Magnetic moments of La2FeNiO6 (P21/c)

The starting structure is Materials Project mp-1223335.

Method
VASP relaxed the atoms and the lattice in PBE+U, with PBE PAW potentials (O, Fe_pv, Ni_pv, La), a 520 eV cutoff, Gaussian smearing of 0.05 eV, U = 5.3 eV on Fe d, U = 6.2 eV on Ni d and 5×4×3 k-points along the computed cell's own vectors. r2SCAN was run once at that geometry, with no U, from the same starting spins. The spins are collinear and spin–orbit coupling is left out, so no moment has an orbital part. An atom's moment is the part within a sphere round it, so the atoms' moments needn't add up to the cell's. In a test, such moments on V to Ni lay typically 0.2 to 0.4 μB from measured ordered moments. In a test, a search of spin orders like the one below ended with antiparallel spins for three in four known antiferromagnets, and with parallel ones for seven in eight ferromagnets.

Computing times, on virtual CPUs of a shared Intel Xeon server
Method | k-points | Work | Runs | Total CPU time
PBE+U (VASP) | 5×4×3 | 1 cell of 20 atoms, relaxed | 10 | 12 h
r2SCAN (VASP) | 5×4×3 | 1 cell of 20 atoms, fixed geometry | 1 | 2.3 h
A total includes any relaxation, mostly from another method's geometry, and further runs for band edges, spin states, other properties or references, whose cells and meshes can differ.

In a metal, r2SCAN tends to overstate moments. The PBE+U formation energy is against the pure elements, each relaxed by the same method but with no U on Fe or Ni. It includes the fitted corrections of Wang et al. (2021) that the Materials Project uses: −0.687 eV for each O, −2.256 eV for each Fe and −2.541 eV for each Ni. In a test on known compounds, such values lay typically 0.05 eV per atom from measured enthalpies, and over 0.18 in one case of ten. It doesn't show whether the crystal is stable against other compounds.

Structure
The crystal is monoclinic, P21/c (No. 14), with a = 5.552 Å, b = 5.581 Å, c = 9.622 Å, β = 125.2°. These and the sites are of the conventional cell, and the computed one has 20 atoms.

Element | Site | Position | Spin moment in PBE+U (μB) | Spin moment in r2SCAN (μB)
O | 4e | 0.6783, 0.0153, 0.2536 | 0.03 | 0.10
O | 4e | 0.8293, 0.2179, 0.0410 | 0.03 | 0.10
O | 4e | 0.2408, 0.2116, 0.4601 | 0.03 | 0.10
Fe | 2c | 0, 0, 1/2 | 4.07 | 3.77
Ni | 2b | 1/2, 0, 0 | 1.66 | 1.45
La | 4e | 0.2430, 0.9636, 0.2504 | 0.01 | 0.01

Results
Net spin moment of the 20-atom cell: PBE+U gives 12.00 μB, r2SCAN gives 12.00 μB
Formation energy: PBE+U gives −2.677 eV/atom
Volume: PBE+U gives 12.18 Å³ per atom

In PBE+U the state given has parallel spins, and no gap or one of under 0.1 eV. Its spins started with sizes of 5 μB on Fe and 1 μB on Ni. The crystal was first relaxed from a start with parallel spins, and two other patterns of signs were then tried at that geometry. The first state is the one given. The nearest other had antiparallel spins that cancel, and lay 40 meV per atom of Fe or Ni above it. An order that wasn't tried may lie lower. The relaxation kept the symmetry of the atoms and their starting spins. Any distortions of under 0.02 Å were then averaged out.